Relaxed structures: NaCaLaF6

Biaxial strain was applied to NaCaLaF6 in the (0001) plane. Positive strain is tensile. The atoms and the rest of the lattice relaxed, so that the only stress is the imposed one.

NaCaLaF6 (P3), relaxed in LDA (GPAW):
{"group": "P3", "cell": {"a": 5.939, "c": 3.68}, "sites": [["Ca", "1b", "1/3", "2/3", 0.2522], ["F", "3d", 0.0894, 0.7037, 0.7482], ["F", "3d", 0.3868, 0.0791, 0.2394], ["La", "1c", "2/3", "1/3", 0.7366], ["Na", "1a", 0, 0, 0.0123]]}

NaCaLaF6 (P3), relaxed in vdW-DF3-opt1 (Quantum ESPRESSO):
{"group": "P3", "cell": {"a": 6.044, "c": 3.73}, "sites": [["Ca", "1b", "1/3", "2/3", 0.2523], ["F", "3d", 0.0873, 0.7018, 0.7472], ["F", "3d", 0.3889, 0.0795, 0.2393], ["La", "1c", "2/3", "1/3", 0.7362], ["Na", "1a", 0, 0, 0.016]]}

NaCaLaF6 (P3), relaxed in r2SCAN+SOC (our DFT code):
{"group": "P3", "cell": {"a": 6.056, "c": 3.758}, "sites": [["Ca", "1b", "1/3", "2/3", 0.2524], ["F", "3d", 0.087, 0.7022, 0.7485], ["F", "3d", 0.3887, 0.0795, 0.2382], ["La", "1c", "2/3", "1/3", 0.7355], ["Na", "1a", 0, 0, 0.0161]]}

NaCaLaF6 (P3), -1% biaxial strain in the (0001) plane, relaxed in r2SCAN (our DFT code):
{"group": "P3", "cell": {"a": 5.995, "c": 3.789}, "sites": [["Ca", "1b", "1/3", "2/3", 0.2528], ["F", "3d", 0.0884, 0.7054, 0.7477], ["F", "3d", 0.3885, 0.0795, 0.2381], ["La", "1c", "2/3", "1/3", 0.735], ["Na", "1a", 0, 0, 0.0188]]}

NaCaLaF6 (P3), -1% biaxial strain in the (0001) plane, relaxed in PBEsol (our DFT code):
{"group": "P3", "cell": {"a": 5.992, "c": 3.76}, "sites": [["Ca", "1b", "1/3", "2/3", 0.2529], ["F", "3d", 0.0864, 0.7019, 0.7473], ["F", "3d", 0.39, 0.0796, 0.2387], ["La", "1c", "2/3", "1/3", 0.7355], ["Na", "1a", 0, 0, 0.0177]]}

NaCaLaF6 (P3), -1% biaxial strain in the (0001) plane, relaxed in LDA (GPAW):
{"group": "P3", "cell": {"a": 5.88, "c": 3.711}, "sites": [["Ca", "1b", "1/3", "2/3", 0.2522], ["F", "3d", 0.091, 0.7069, 0.7473], ["F", "3d", 0.3868, 0.0794, 0.2393], ["La", "1c", "2/3", "1/3", 0.7362], ["Na", "1a", 0, 0, 0.0157]]}

NaCaLaF6 (P3), -1% biaxial strain in the (0001) plane, relaxed in vdW-DF3-opt1 (Quantum ESPRESSO):
{"group": "P3", "cell": {"a": 5.984, "c": 3.761}, "sites": [["Ca", "1b", "1/3", "2/3", 0.2524], ["F", "3d", 0.0886, 0.705, 0.7462], ["F", "3d", 0.3889, 0.0795, 0.2392], ["La", "1c", "2/3", "1/3", 0.7357], ["Na", "1a", 0, 0, 0.0197]]}

NaCaLaF6 (P3), -1% biaxial strain in the (0001) plane, relaxed in r2SCAN+SOC (our DFT code):
{"group": "P3", "cell": {"a": 5.995, "c": 3.789}, "sites": [["Ca", "1b", "1/3", "2/3", 0.2527], ["F", "3d", 0.0884, 0.7054, 0.7477], ["F", "3d", 0.3885, 0.0795, 0.2381], ["La", "1c", "2/3", "1/3", 0.735], ["Na", "1a", 0, 0, 0.019]]}

NaCaLaF6 (P3), -2% biaxial strain in the (0001) plane, relaxed in r2SCAN (our DFT code):
{"group": "P3", "cell": {"a": 5.935, "c": 3.821}, "sites": [["Ca", "1b", "1/3", "2/3", 0.2532], ["F", "3d", 0.0899, 0.7087, 0.7468], ["F", "3d", 0.3883, 0.0798, 0.238], ["La", "1c", "2/3", "1/3", 0.7345], ["Na", "1a", 0, 0, 0.0217]]}

NaCaLaF6 (P3), -2% biaxial strain in the (0001) plane, relaxed in PBEsol (our DFT code):
{"group": "P3", "cell": {"a": 5.932, "c": 3.793}, "sites": [["Ca", "1b", "1/3", "2/3", 0.2534], ["F", "3d", 0.0878, 0.7052, 0.7464], ["F", "3d", 0.3899, 0.0797, 0.2385], ["La", "1c", "2/3", "1/3", 0.7349], ["Na", "1a", 0, 0, 0.021]]}

NaCaLaF6 (P3), -2% biaxial strain in the (0001) plane, relaxed in LDA (GPAW):
{"group": "P3", "cell": {"a": 5.821, "c": 3.745}, "sites": [["Ca", "1b", "1/3", "2/3", 0.2528], ["F", "3d", 0.0927, 0.7103, 0.7465], ["F", "3d", 0.3868, 0.0801, 0.2393], ["La", "1c", "2/3", "1/3", 0.7358], ["Na", "1a", 0, 0, 0.0179]]}

NaCaLaF6 (P3), -2% biaxial strain in the (0001) plane, relaxed in vdW-DF3-opt1 (Quantum ESPRESSO):
{"group": "P3", "cell": {"a": 5.923, "c": 3.794}, "sites": [["Ca", "1b", "1/3", "2/3", 0.2526], ["F", "3d", 0.0901, 0.7084, 0.7453], ["F", "3d", 0.389, 0.0798, 0.239], ["La", "1c", "2/3", "1/3", 0.7352], ["Na", "1a", 0, 0, 0.0232]]}

NaCaLaF6 (P3), -2% biaxial strain in the (0001) plane, relaxed in r2SCAN+SOC (our DFT code):
{"group": "P3", "cell": {"a": 5.934, "c": 3.821}, "sites": [["Ca", "1b", "1/3", "2/3", 0.253], ["F", "3d", 0.0899, 0.7087, 0.7469], ["F", "3d", 0.3883, 0.0798, 0.238], ["La", "1c", "2/3", "1/3", 0.7345], ["Na", "1a", 0, 0, 0.0217]]}

NaCaLaF6 (P3), -3% biaxial strain in the (0001) plane, relaxed in r2SCAN (our DFT code):
{"group": "P3", "cell": {"a": 5.874, "c": 3.855}, "sites": [["Ca", "1b", "1/3", "2/3", 0.2539], ["F", "3d", 0.0916, 0.7122, 0.746], ["F", "3d", 0.3882, 0.0803, 0.238], ["La", "1c", "2/3", "1/3", 0.7341], ["Na", "1a", 0, 0, 0.0241]]}

NaCaLaF6 (P3), -3% biaxial strain in the (0001) plane, relaxed in PBEsol (our DFT code):
{"group": "P3", "cell": {"a": 5.871, "c": 3.826}, "sites": [["Ca", "1b", "1/3", "2/3", 0.2541], ["F", "3d", 0.0893, 0.7086, 0.7454], ["F", "3d", 0.3898, 0.08, 0.2384], ["La", "1c", "2/3", "1/3", 0.7344], ["Na", "1a", 0, 0, 0.024]]}

NaCaLaF6 (P3), -3% biaxial strain in the (0001) plane, relaxed in LDA (GPAW):
{"group": "P3", "cell": {"a": 5.761, "c": 3.779}, "sites": [["Ca", "1b", "1/3", "2/3", 0.253], ["F", "3d", 0.0947, 0.714, 0.7455], ["F", "3d", 0.3869, 0.081, 0.2394], ["La", "1c", "2/3", "1/3", 0.7355], ["Na", "1a", 0, 0, 0.0208]]}

NaCaLaF6 (P3), -3% biaxial strain in the (0001) plane, relaxed in vdW-DF3-opt1 (Quantum ESPRESSO):
{"group": "P3", "cell": {"a": 5.863, "c": 3.828}, "sites": [["Ca", "1b", "1/3", "2/3", 0.2532], ["F", "3d", 0.0918, 0.7119, 0.7443], ["F", "3d", 0.3891, 0.0803, 0.239], ["La", "1c", "2/3", "1/3", 0.7347], ["Na", "1a", 0, 0, 0.0262]]}

NaCaLaF6 (P3), -3% biaxial strain in the (0001) plane, relaxed in r2SCAN+SOC (our DFT code):
{"group": "P3", "cell": {"a": 5.874, "c": 3.855}, "sites": [["Ca", "1b", "1/3", "2/3", 0.2537], ["F", "3d", 0.0916, 0.7122, 0.746], ["F", "3d", 0.3882, 0.0804, 0.238], ["La", "1c", "2/3", "1/3", 0.7341], ["Na", "1a", 0, 0, 0.0241]]}

NaCaLaF6 (P3), -3% biaxial strain in the (0001) plane, other dimensions held, relaxed in r2SCAN (our DFT code):
{"group": "P3", "cell": {"a": 5.874, "c": 3.758}, "sites": [["Ca", "1b", "1/3", "2/3", 0.2517], ["F", "3d", 0.0927, 0.7122, 0.746], ["F", "3d", 0.3851, 0.0802, 0.2397], ["La", "1c", "2/3", "1/3", 0.736], ["Na", "1a", 0, 0, 0.0192]]}

NaCaLaF6 (P3), -3% biaxial strain in the (0001) plane, other dimensions held, relaxed in PBEsol (our DFT code):
{"group": "P3", "cell": {"a": 5.871, "c": 3.73}, "sites": [["Ca", "1b", "1/3", "2/3", 0.2517], ["F", "3d", 0.0907, 0.7087, 0.7456], ["F", "3d", 0.3865, 0.08, 0.2402], ["La", "1c", "2/3", "1/3", 0.7365], ["Na", "1a", 0, 0, 0.0185]]}

NaCaLaF6 (P3), -3% biaxial strain in the (0001) plane, other dimensions held, relaxed in LDA (GPAW):
{"group": "P3", "cell": {"a": 5.761, "c": 3.681}, "sites": [["Ca", "1b", "1/3", "2/3", 0.2509], ["F", "3d", 0.0954, 0.7136, 0.7454], ["F", "3d", 0.383, 0.0803, 0.2416], ["La", "1c", "2/3", "1/3", 0.7378], ["Na", "1a", 0, 0, 0.0142]]}

NaCaLaF6 (P3), -3% biaxial strain in the (0001) plane, other dimensions held, relaxed in vdW-DF3-opt1 (Quantum ESPRESSO):
{"group": "P3", "cell": {"a": 5.863, "c": 3.73}, "sites": [["Ca", "1b", "1/3", "2/3", 0.251], ["F", "3d", 0.0929, 0.7117, 0.7444], ["F", "3d", 0.3857, 0.08, 0.2408], ["La", "1c", "2/3", "1/3", 0.7368], ["Na", "1a", 0, 0, 0.0204]]}

NaCaLaF6 (P3), -3% biaxial strain in the (0001) plane, other dimensions held, relaxed in r2SCAN+SOC (our DFT code):
{"group": "P3", "cell": {"a": 5.874, "c": 3.758}, "sites": [["Ca", "1b", "1/3", "2/3", 0.2517], ["F", "3d", 0.0927, 0.7122, 0.7459], ["F", "3d", 0.3851, 0.0802, 0.2396], ["La", "1c", "2/3", "1/3", 0.7359], ["Na", "1a", 0, 0, 0.0197]]}
